Relaxed structures: W3MoSe8

One point defect at a time was put into W3MoSe8: Se vacancy (site 1 of 4); Se vacancy (site 2 of 4). The perfect cell has 36 atoms. Its lattice was held, and the atoms relaxed.

W3MoSe8 (P-6m2), relaxed in PBE+D3(BJ) (GPAW):
{"group": "P-6m2", "cell": {"a": 3.277, "c": 25.514}, "sites": [["Mo", "1b", 0, 0, 0.5], ["Se", "2g", 0, 0, 0.1843], ["Se", "2g", 0, 0, 0.3164], ["Se", "2i", "2/3", "1/3", 0.0661], ["Se", "2i", "2/3", "1/3", 0.4344], ["W", "1a", 0, 0, 0], ["W", "2i", "2/3", "1/3", 0.2503]]}

A neutral Se vacancy (site 1 of 4) in W3MoSe8 (P-6m2), 36-atom cell, relaxed in PBE+D3(BJ) (GPAW):
{"group": "P31m", "cell": {"a": 5.676, "c": 25.514}, "sites": [["Mo", "1a", 0, 0, 0.4997], ["Mo", "2b", "1/3", "2/3", 0.4995], ["Se", "1a", 0, 0, 0.1832], ["Se", "1a", 0, 0, 0.6834], ["Se", "1a", 0, 0, 0.8155], ["Se", "2b", "1/3", "2/3", 0.1865], ["Se", "2b", "1/3", "2/3", 0.3166], ["Se", "2b", "1/3", "2/3", 0.6834], ["Se", "2b", "1/3", "2/3", 0.8155], ["Se", "3c", 0, 0.3325, 0.434], ["Se", "3c", 0, 0.3333, 0.9338], ["Se", "3c", 0, 0.3335, 0.066], ["Se", "3c", 0, 0.3336, 0.5652], ["W", "1a", 0, 0, 0.9999], ["W", "2b", "1/3", "2/3", 0.9999], ["W", "3c", 0, 0.3185, 0.2512], ["W", "3c", 0, 0.3333, 0.7495]]}

A neutral Se vacancy (site 2 of 4) in W3MoSe8 (P-6m2), 36-atom cell, relaxed in PBE+D3(BJ) (GPAW):
{"group": "P31m", "cell": {"a": 5.676, "c": 25.514}, "sites": [["Mo", "3c", 0, 0.6667, 0.4998], ["Se", "1a", 0, 0, 0.4342], ["Se", "1a", 0, 0, 0.5654], ["Se", "1a", 0, 0, 0.9329], ["Se", "2b", "1/3", "2/3", 0.0663], ["Se", "2b", "1/3", "2/3", 0.4342], ["Se", "2b", "1/3", "2/3", 0.5654], ["Se", "2b", "1/3", "2/3", 0.9362], ["Se", "3c", 0, 0.6665, 0.3161], ["Se", "3c", 0, 0.6665, 0.8156], ["Se", "3c", 0, 0.6667, 0.6835], ["Se", "3c", 0, 0.6674, 0.1839], ["W", "1a", 0, 0, 0.2501], ["W", "1a", 0, 0, 0.7496], ["W", "2b", "1/3", "2/3", 0.2499], ["W", "2b", "1/3", "2/3", 0.7496], ["W", "3c", 0, 0.6815, 0.0008]]}
